Relaxed structures: NbWS3Te

Biaxial strain was applied to NbWS3Te in the (0001) plane. Positive strain is tensile. Indices refer to the conventional cell of the ordered crystal (P3m1). The atoms and the rest of the lattice relaxed, so that the only stress is the imposed one.

NbWS3Te (P3m1), -1.5% biaxial strain in the (0001) plane, relaxed in PBE+D3(BJ) (VASP):
{"group": "P3m1", "cell": {"a": 3.179, "c": 12.875}, "sites": [["Nb", "1a", 0, 0, 0.7753], ["S", "1a", 0, 0, 0.1198], ["S", "1a", 0, 0, 0.3631], ["S", "1b", "1/3", "2/3", 0.8986], ["Te", "1b", "1/3", "2/3", 0.6016], ["W", "1b", "1/3", "2/3", 0.2415]]}

NbWS3Te (P3m1), +1.5% biaxial strain in the (0001) plane, relaxed in PBE+D3(BJ) (VASP):
{"group": "P3m1", "cell": {"a": 3.276, "c": 12.601}, "sites": [["Nb", "1a", 0, 0, 0.7733], ["S", "1a", 0, 0, 0.1201], ["S", "1a", 0, 0, 0.3635], ["S", "1b", "1/3", "2/3", 0.8934], ["Te", "1b", "1/3", "2/3", 0.6081], ["W", "1b", "1/3", "2/3", 0.2417]]}

NbWS3Te (P3m1), +3% biaxial strain in the (0001) plane, relaxed in PBE+D3(BJ) (VASP):
{"group": "P3m1", "cell": {"a": 3.324, "c": 12.508}, "sites": [["Nb", "1a", 0, 0, 0.7723], ["S", "1a", 0, 0, 0.1207], ["S", "1a", 0, 0, 0.3634], ["S", "1b", "1/3", "2/3", 0.8913], ["Te", "1b", "1/3", "2/3", 0.6104], ["W", "1b", "1/3", "2/3", 0.2419]]}

NbWS3Te (P3m1), +3% biaxial strain in the (0001) plane, other dimensions held, relaxed in PBE+D3(BJ) (VASP):
{"group": "P3m1", "cell": {"a": 3.324, "c": 12.759}, "sites": [["Nb", "1a", 0, 0, 0.7724], ["S", "1a", 0, 0, 0.1226], ["S", "1a", 0, 0, 0.361], ["S", "1b", "1/3", "2/3", 0.8893], ["Te", "1b", "1/3", "2/3", 0.6131], ["W", "1b", "1/3", "2/3", 0.2417]]}
